Relaxed structures: TiCl3

The amount of Zr in TiCl3 was varied, by putting it in place of one Ti atom in cells of 24 and 16 atoms. In each cell the atoms and the lattice relaxed.

Zr substituting for Ti in TiCl3 (P63/mcm), 16.7% Zr, relaxed in rev-vdW-DF2 (VASP):
{"group": "R-3m", "cell": {"a": 10.744, "c": 17.134}, "sites": [["Cl", "18h", 0.1047, 0.2094, 0.5825], ["Cl", "18h", 0.105, 0.21, 0.2528], ["Cl", "18h", 0.1068, 0.2137, 0.9111], ["Ti", "3b", 0, 0, 0.5], ["Ti", "6c", 0, 0, 0.1722], ["Ti", "6c", 0, 0, 0.3349], ["Zr", "3a", 0, 0, 0]]}

Zr substituting for Ti in TiCl3 (P63/mcm), 25% Zr, relaxed in rev-vdW-DF2 (VASP):
{"group": "P-31m", "cell": {"a": 6.209, "c": 11.496}, "sites": [["Cl", "6k", 0, 0.3149, 0.6225], ["Cl", "6k", 0, 0.3204, 0.1327], ["Ti", "1b", 0, 0, 0.5], ["Ti", "2e", 0, 0, 0.2575], ["Zr", "1a", 0, 0, 0]]}
